Tetragonal SrCaZr2O6 from first principles

This crystal was derived from SrCaTi2O6 (P4/mmm; itself made from SrTiO3 by substitution) by replacing Ti by Zr.

How was it computed?
We optimised the atoms and lattice with plane-wave PBE in VASP, keeping the symmetry. We then ran the hybrid HSE06 (our DFT code) on the result. For comparison we relaxed it with the machine-learned potential SevenNet-l3i5.

Computing times, on virtual CPUs of a shared Intel Xeon (Granite Rapids) server
Method | k-points | One run
PBE (VASP) | 6×6×9 | not given
r2SCAN (our DFT code) | 6×6×9 | 59 s on 1 CPU
HSE06 (our DFT code) | 4×4×5 | 3.5 min on 1 CPU
SevenNet-l3i5 | n/a | under 1 s on 1 CPU
One run is the wall time to compute the 10-atom cell from scratch, at fixed geometry with those k-points, plus any analysis of its bands, orbitals and charges, which differs between methods.

A machine-learned potential finds that this structure, once disturbed, distorts and gains at least 106 meV per atom.

Where are the atoms?
data_SrCaZr2O6
_symmetry_space_group_name_H-M 'P4/mmm'
_symmetry_Int_Tables_number 123
_cell_length_a 5.878
_cell_length_b 5.878
_cell_length_c 4.156
_cell_angle_alpha 90
_cell_angle_beta 90
_cell_angle_gamma 90
loop_
_atom_site_label
_atom_site_fract_x
_atom_site_fract_y
_atom_site_fract_z
O1 0.2486 0.2486 0.5
O2 0 0.5 0
Ca1 0 0 0
Zr1 0 0.5 0.5
Sr1 0.5 0.5 0

Zr has 6 O at 2.08 Å.

What does the calculation predict?
Band gap (eV): PBE gives 3.30, HSE06 gives 4.83
Formation energy (eV/atom): PBE gives −3.212, SevenNet-l3i5 gives −3.124
Volume per atom (Å³): PBE gives 14.36, SevenNet-l3i5 gives 14.61
Harmonic-mean electron mass (m_e): PBE gives 0.517
Highest TO phonon at Γ (cm⁻¹): SevenNet-l3i5 gives 818

In PBE the gap is indirect; the valence edge is mainly O p; the conduction edge is mainly Zr d.

What is known of its stability?
At 0 K, PBE in our DFT code finds it unstable, with imaginary vibration at the zone centre (down to 195i cm⁻¹).